Relaxed structures: Ag2CuAl

In Ag2CuAl, a fraction x of the Al atoms was replaced by In. Every composition used one cell of 12 atoms with 3 of these sites, and the atoms and the lattice relaxed.

Ag2CuAl (C2/m), relaxed in r2SCAN (doubtful: the k-mesh, or the interpolation on it, may be too coarse):
{"group": "C2/m", "cell": {"a": 5.56, "b": 5.584, "c": 3.907, "beta": 90.33}, "sites": [["Ag", "4f", 0.25, 0.25, 0.5], ["Al", "2b", 0, 0.5, 0], ["Cu", "2a", 0, 0, 0]]}

Ag2CuAl (C2/m), relaxed in PBEsol:
{"group": "C2/m", "cell": {"a": 5.535, "b": 5.557, "c": 3.866, "beta": 90.31}, "sites": [["Ag", "4f", 0.25, 0.25, 0.5], ["Al", "2b", 0, 0.5, 0], ["Cu", "2a", 0, 0, 0]]}

Ag6Cu3Al2In (C2/m), relaxed in PBEsol:
{"group": "C2/m", "cell": {"a": 9.704, "b": 5.601, "c": 6.797, "beta": 90.09}, "sites": [["Ag", "4e", 0.25, 0.25, 0], ["Ag", "8j", 0.089, 0.2474, 0.342], ["Al", "4i", 0.1629, 0, 0.6727], ["Cu", "2a", 0, 0, 0], ["Cu", "4i", 0.1676, 0.5, 0.6621], ["In", "2b", 0, 0.5, 0]]}

Ag2CuIn (C2/m), relaxed in r2SCAN:
{"group": "C2/m", "cell": {"a": 5.662, "b": 5.688, "c": 4.195, "beta": 90.55}, "sites": [["Ag", "4f", 0.25, 0.25, 0.5], ["Cu", "2a", 0, 0, 0], ["In", "2b", 0, 0.5, 0]]}

Ag2CuIn (C2/m), relaxed in PBEsol:
{"group": "C2/m", "cell": {"a": 5.653, "b": 5.678, "c": 4.092, "beta": 90.42}, "sites": [["Ag", "4f", 0.25, 0.25, 0.5], ["Cu", "2a", 0, 0, 0], ["In", "2b", 0, 0.5, 0]]}
